La2CoPtSi2 (Pmmn)

The starting structure is that of PrPtGe (Pmmn), with the Pt on one of its sites replaced by Co, Ge replaced by Si, and Pr replaced by La.

Method
VASP relaxed the atoms and the lattice in PBE, with PBE PAW potentials (Si, Co, La, Pt), a 520 eV cutoff, Gaussian smearing of 0.1 eV and 6×2×4 k-points along the computed cell's own vectors. The spins are collinear and spin–orbit coupling is left out, so no moment has an orbital part. An atom's moment is the part within a sphere round it, so the atoms' moments needn't add up to the cell's.

Computing times, on virtual CPUs of a shared server
Method | k-points | Work | Runs | Total CPU time
PBE (VASP) | 6×2×4 | 1 cell of 24 atoms, relaxed | 14 | 33 h
A total includes any relaxation, mostly from another method's geometry, and further runs for band edges, spin states, other properties or references, whose cells and meshes can differ.

The PBE formation energy is against the pure elements, each relaxed by the same method, and has no fitted corrections. In a test on known compounds, such values lay typically 0.05 eV per atom from measured enthalpies, and over 0.18 in one case of ten. It doesn't show whether the crystal is stable against other compounds.

Results
Property | Method and value
Net spin moment of the 24-atom cell | PBE gives 0.14 μB
Formation energy | PBE gives −0.829 eV/atom
Volume | PBE gives 20.73 Å³ per atom

In PBE the state given has no atom with a moment of 0.1 μB or more, and no gap or one of under 0.1 eV. Its spins started with sizes of 2.5 μB on Co. The crystal was first relaxed from a start with parallel spins, and two other patterns of signs were then tried at that geometry. Both ended with much the same moments as the first. An order that wasn't tried may lie lower. The relaxation kept the symmetry of the atoms and their starting spins. Any distortions of under 0.02 Å were then averaged out.

Structure
The crystal is orthorhombic (Pmmn). Its 24-atom cell in POSCAR format:
La2CoPtSi2
1.0
4.2752 0 0
0 14.6743 0
0 0 7.9289
Si Co La Pt
8 4 8 4
Direct
0.5 0.6512 0.5782
0 0.8488 0.4218
0.5 0.3488 0.5782
0 0.1512 0.4218
0.5 0.0845 0.9469
0 0.4155 0.0531
0.5 0.9155 0.9469
0 0.5845 0.0531
0.5 0.1898 0.5263
0 0.3102 0.4737
0.5 0.8102 0.5263
0 0.6898 0.4737
0.5 0.744 0.2074
0 0.756 0.7926
0.5 0.256 0.2074
0 0.244 0.7926
0.5 0 0.3171
0 0.5 0.6829
0.5 0.5 0.2862
0 0 0.7138
0.5 0.6082 0.905
0 0.8918 0.095
0.5 0.3918 0.905
0 0.1082 0.095

Spin moments in μB, in the same order of atoms:
PBE: 0.00 0.00 0.00 0.00 0.00 0.00 0.00 0.00 0.02 0.02 0.02 0.02 0.00 0.00 0.00 0.00 0.00 0.00 0.00 0.00 0.00 0.00 0.00 0.00